Relaxed structures: HgZn7S6Te2

In HgZn7S6Te2, every Zn atom was replaced by Be, Mg, Cu or Cd. Each began in the structure of HgZn7S6Te2, and the atoms and the lattice relaxed within its symmetry.

HgZn7S6Te2 (P3m1), relaxed in optB88-vdW (SIESTA):
{"group": "P3m1", "cell": {"a": 4.042, "c": 26.64}, "sites": [["Hg", "1a", 0, 0, 0.992], ["S", "1a", 0, 0, 0.0888], ["S", "1a", 0, 0, 0.3477], ["S", "1a", 0, 0, 0.6064], ["S", "1a", 0, 0, 0.8374], ["S", "1b", "1/3", "2/3", 0.722], ["S", "1c", "2/3", "1/3", 0.9526], ["Te", "1b", "1/3", "2/3", 0.2163], ["Te", "1c", "2/3", "1/3", 0.4751], ["Zn", "1a", 0, 0, 0.2596], ["Zn", "1a", 0, 0, 0.5184], ["Zn", "1a", 0, 0, 0.7485], ["Zn", "1b", "1/3", "2/3", 0.1149], ["Zn", "1b", "1/3", "2/3", 0.6329], ["Zn", "1c", "2/3", "1/3", 0.3739], ["Zn", "1c", "2/3", "1/3", 0.8635]]}

HgCd7S6Te2 (P3m1), relaxed in optB88-vdW (SIESTA):
{"group": "P3m1", "cell": {"a": 4.312, "c": 28.337}, "sites": [["Cd", "1a", 0, 0, 0.2547], ["Cd", "1a", 0, 0, 0.5178], ["Cd", "1a", 0, 0, 0.7529], ["Cd", "1b", "1/3", "2/3", 0.1083], ["Cd", "1b", "1/3", "2/3", 0.6351], ["Cd", "1c", "2/3", "1/3", 0.3723], ["Cd", "1c", "2/3", "1/3", 0.8706], ["Hg", "1a", 0, 0, 0.9893], ["S", "1a", 0, 0, 0.0819], ["S", "1a", 0, 0, 0.3447], ["S", "1a", 0, 0, 0.6079], ["S", "1a", 0, 0, 0.8437], ["S", "1b", "1/3", "2/3", 0.7259], ["S", "1c", "2/3", "1/3", 0.9616], ["Te", "1b", "1/3", "2/3", 0.21], ["Te", "1c", "2/3", "1/3", 0.4733]]}
